BaCuGaP2 (I-4m2)

The formula and the starting structure were drawn at random, so another structure may well be more stable.

Quantum ESPRESSO relaxed the cell in PBEsol, with GBRV 1.5 ultrasoft PBEsol pseudopotentials, cutoffs of 50 Ry for the orbitals and 400 Ry for the density, and Gaussian smearing of 0.1 eV. A copy was also relaxed with the machine-learned potential SevenNet-0.

Computing times, on virtual CPUs of a shared server
Method | k-points | One run
PBEsol (Quantum ESPRESSO) | 10×10×10 | 2 min on 8 CPUs
r2SCAN+D3(BJ) (VASP) | 10×10×10 | not given
SevenNet-0 | n/a | under 1 s on 1 CPU
One run is the wall time to compute the 5-atom cell from scratch, at fixed geometry with those k-points, plus any analysis of its bands, orbitals and charges, which differs between methods.

The formation energy's elemental references include orthorhombic P.

The crystal is tetragonal (I-4m2). Its primitive cell in fractional coordinates:
a, b, c = 3.892, 3.892, 7.063 Å; α, β, γ = 106°, 74°, 90°
P 0.1387 0.8613 0.7226
P 0.8613 0.1387 0.2774
Cu 0.25 0.25 0.5
Ga 0.75 0.75 0.5
Ba 0.5 0.5 0

Property | Method and value
Formation energy (eV/atom) | PBEsol gives −0.625, SevenNet-0 gives −0.617
Volume per atom (Å³) | PBEsol gives 19.71, SevenNet-0 gives 21.01
Bulk modulus (GPa) | SevenNet-0 gives 49

It has no band gap in PBEsol.

A sample of this composition has been made, with a cell that fits I4/mmm (Sarkar et al., 2024).

At 0 K, SevenNet-0 finds no imaginary vibration in a supercell of 20 atoms.